Crystal record: Si2Sb2Te5Se (P1)

Si2Sb2Te5Se was derived from SiSbTe3 (R-3) by replacing 16.7% of the Te by Se in an ordered pattern.

Method
The geometry is from r2SCAN+D3(BJ) (our DFT code, 500 eV cutoff). Single-point runs followed with the hybrid HSE06+D3(BJ) (VASP). Values from rVV10 (our DFT code) follow a separate relaxation.

Computing times, on virtual CPUs of a shared AMD EPYC server
Method | k-points | One run
r2SCAN+D3(BJ) (our DFT code) | 4×4×4 | 2 min on 1 CPU
rVV10 (our DFT code) | 4×4×4 | 1.9 min on 1 CPU
r2SCAN (VASP) | 4×4×4 | not given
HSE06+D3(BJ) (VASP) | 2×2×2 | not given
One run is the wall time to compute the 10-atom cell from scratch, at fixed geometry with those k-points, plus any analysis of its bands, orbitals and charges, which differs between methods.

Spin-orbit coupling is left out of the properties listed below, though the crystal holds Sb and Te.

Structure
The crystal is triclinic (P1). Its primitive cell in extended XYZ format, in Å:
10
Lattice="3.5209 2.0624 7.1501 -3.5831 2.0576 7.1842 -0.0353 -4.1135 7.1653" pbc="T T T"
Si -0.056 -0.003 11.888
Si 0.043 0.001 9.591
Sb -0.096 0.015 17.886
Sb -0.03 -0.013 3.549
Se 2.231 0.004 8.948
Te -2.416 0.015 12.735
Te -1.209 -2.029 8.763
Te 1.118 2.088 12.679
Te -1.198 2.048 8.782
Te 1.126 -2.093 12.676

Properties
Property | Method and value
Band gap (eV) | r2SCAN+D3(BJ) gives 0.80, HSE06+D3(BJ) gives 1.01, rVV10 gives 0.35
Formation energy (eV/atom) | r2SCAN+D3(BJ) gives −0.173, rVV10 gives −0.130
Volume per atom (Å³) | r2SCAN+D3(BJ) gives 31.43, rVV10 gives 32.33
Bulk modulus (GPa) | rVV10 gives 27

In r2SCAN+D3(BJ) the gap is nearly direct; the valence edge is mainly Te p.

Stability
At 0 K, r2SCAN+D3(BJ) finds no imaginary vibration at the zone centre. Its r2SCAN+D3(BJ) energy of mixing from SiSbTe3 and SiSbSe3 in the R-3 structure is +3 meV/atom.